Crystal record: In4NP2Bi (P3m1)

This crystal was modelled from Ga4NP2Sb (P3m1; itself made from GaP by substitution) by replacing Ga by In, then replacing Sb by Bi.

r2SCAN: meta-GGA DFT (our DFT code), gave the structure
HSE06: hybrid DFT (our DFT code), relaxed for itself
PBEsol: plane-wave DFT (our DFT code), relaxed for itself

Computing times, on virtual CPUs of a shared AMD EPYC server
Method | k-points | One run
r2SCAN (our DFT code) | 10×10×3 | 65 s on 1 CPU
PBEsol (our DFT code) | 10×10×3 | 42 s on 1 CPU
SCAN (VASP) | 10×10×3 | not given
TM (VASP) | 10×10×3 | not given
HSE06 (our DFT code) | 10×10×3 | 64 s on 8 CPUs
One run is the wall time to compute the 8-atom cell from scratch, at fixed geometry with those k-points, plus any analysis of its bands, orbitals and charges, which differs between methods.

A machine-learned potential finds that this structure, once disturbed, distorts and gains at least 32 meV per atom. The formation energy's elemental references include orthorhombic P. HSE06 tends to make a metal's bands too wide and its moments too large, so a GGA is often nearer to measurement. The density of states is a broadened average over interpolated bands, and can be 20% or more from the value at the Fermi level itself.

data_In4NP2Bi
_symmetry_space_group_name_H-M 'P3m1'
_symmetry_Int_Tables_number 156
_cell_length_a 4.115
_cell_length_b 4.115
_cell_length_c 13.994
_cell_angle_alpha 90
_cell_angle_beta 90
_cell_angle_gamma 120
loop_
_atom_site_label
_atom_site_fract_x
_atom_site_fract_y
_atom_site_fract_z
N1 0.3333 0.6667 0.1877
P1 0.6667 0.3333 0.4076
P2 0.6667 0.3333 0.9664
In1 0.6667 0.3333 0.2202
In2 0.3333 0.6667 0.0335
In3 0.6667 0.3333 0.7868
In4 0.3333 0.6667 0.467
Bi1 0.3333 0.6667 0.6786

At 0 K, r2SCAN finds no imaginary vibration at the zone centre.

Formation energy (eV/atom): r2SCAN gives 0.000, HSE06 gives 0.077, PBEsol gives 0.114
Volume per atom (Å³): r2SCAN gives 25.65, HSE06 gives 25.52, PBEsol gives 25.24
Bulk modulus (GPa): HSE06 gives 63, PBEsol gives 60
Density of states at E_F (states/eV per atom): r2SCAN gives 0.16, HSE06 gives 0.13, PBEsol gives 0.20

It has no band gap in r2SCAN. It has none in HSE06 either. With 13×13×4 k-points in place of 10×10×3, r2SCAN gives a density of states at E_F of 0.12 states/eV per atom.